Monoclinic In3Sb3P4As2 from first principles

In3Sb3P4As2 was modelled from In3Ga3P4As2 (Cm; itself made from InGaP2 by substitution) by replacing Ga by Sb.

Method
VASP relaxed the cell in PBE, with PBE PAW potentials (P, As, In_d, Sb), a 520 eV cutoff, Gaussian smearing of 0.1 eV. A copy was also relaxed with the machine-learned potential PET-OMAD-S.

Computing times, on virtual CPUs of a shared server
Method | k-points | One run
PBE (VASP) | 8×8×8 | 4.4 min on 16 CPUs
r2SCAN (VASP) | 8×8×8 | 9.2 min on 16 CPUs
PET-OMAD-S | n/a | under 1 s on 1 CPU
One run is the wall time to compute the 12-atom cell from scratch, at fixed geometry with those k-points, plus any analysis of its bands, orbitals and charges, which differs between methods.

The cell's proportions changed by 29% as it relaxed. The density of states is a broadened average over interpolated bands, and can be 20% or more from the value at the Fermi level itself. The formation energy's elemental references include orthorhombic P.

Structure
The crystal is monoclinic (Cm). Its primitive cell in POSCAR format:
In3Sb3P4As2
1.0
0 -4.5295 0
-6.1799 2.2648 -0.2458
-2.0263 2.2648 -12.2794
P Sb As In
4 3 2 3
Direct
0.839 0.3897 0.2884
0.5203 0.9211 0.1196
0.5053 0.3848 0.6258
0.1723 0.3833 0.9613
0.6462 0.9658 0.3267
0.3154 0.9621 0.6687
0.9854 0.9605 0.0103
0.1895 0.9267 0.4524
0.8574 0.9221 0.7927
0.3259 0.4855 0.1663
0.9885 0.4761 0.501
0.6546 0.4723 0.8369

Properties
Property | PBE | PET-OMAD-S
Formation energy (eV/atom) | 0.073 | 0.126
Volume per atom (Å³) | 28.46 | 27.01
Density of states within 0.4 eV of E_F (states/eV per atom) | 0.22 | n/a

It has no band gap in PBE.

Stability
At 0 K, PET-OMAD-S finds almost no stiffness against one strain. In PBE it is unstable against its elements.